Crystal record: Ga6AlP3As4 (Imm2)

The starting structure is that of GaAs (F-43m), with 1/7 of the Ga replaced by Al and 3/7 of the As replaced by P in one ordered arrangement.

Method
We optimised the atoms and lattice with plane-wave r2SCAN in VASP, keeping the symmetry. We then ran the hybrid HSE06 (VASP) on the result. For comparison we relaxed it with PBEsol (VASP).

Computing times, on virtual CPUs of a shared Intel Xeon server
Method | k-points | One run
r2SCAN (VASP) | 6×6×6 | 4 min on 12 CPUs
PBEsol (VASP) | 6×6×6 | 3.3 min on 8 CPUs
PBEsol0 (VASP) | 3×3×3 | 14 min on 16 CPUs
HSE06 (VASP) | 3×3×3 | 13 min on 16 CPUs
One run is the wall time to compute the 14-atom cell from scratch, at fixed geometry with those k-points, plus any analysis of its bands, orbitals and charges, which differs between methods.

The formation energy's elemental references include orthorhombic P.

Structure
The crystal is orthorhombic, Imm2 (No. 44), with a = 3.945 Å, b = 3.945 Å, c = 38.995 Å. Its sites are Al 2a (0, 0, 0.4293); P 2b (0, 1/2, 0.2478), 2b (1/2, 0, 0.1793), 2b (1/2, 0, 0.0373); Ga 2a (0, 0, 0.0030), 2a (0, 0, 0.8555), 2a (0, 0, 0.2820), 2a (0, 0, 0.7136), 2a (0, 0, 0.1451), 2a (0, 0, 0.5716); As 2b (0, 1/2, 0.3924), 2b (1/2, 0, 0.3188), 2b (0, 1/2, 0.1083), 2b (1/2, 0, 0.4661).

Properties
Method | Band gap (eV) | Formation energy (eV/atom) | Volume per atom (Å³) | Harmonic-mean electron mass (m_e)
r2SCAN | 1.62 | −0.499 | 21.67 | 0.170
HSE06 | 2.06 | n/a | n/a | n/a
PBEsol | 1.13 | −0.359 | 21.58 | 0.081

In r2SCAN the gap is direct; the valence edge is mainly As p and P p. vdW-DF2 typically makes a semiconductor's gap 1.0 eV too narrow. VdW-DF2 in the program VASP disagrees on the band gap, giving 0.09 eV.

Stability
At 0 K, the machine-learned potential PET-MAD-S 1.6 finds no imaginary vibration in a supercell of 56 atoms.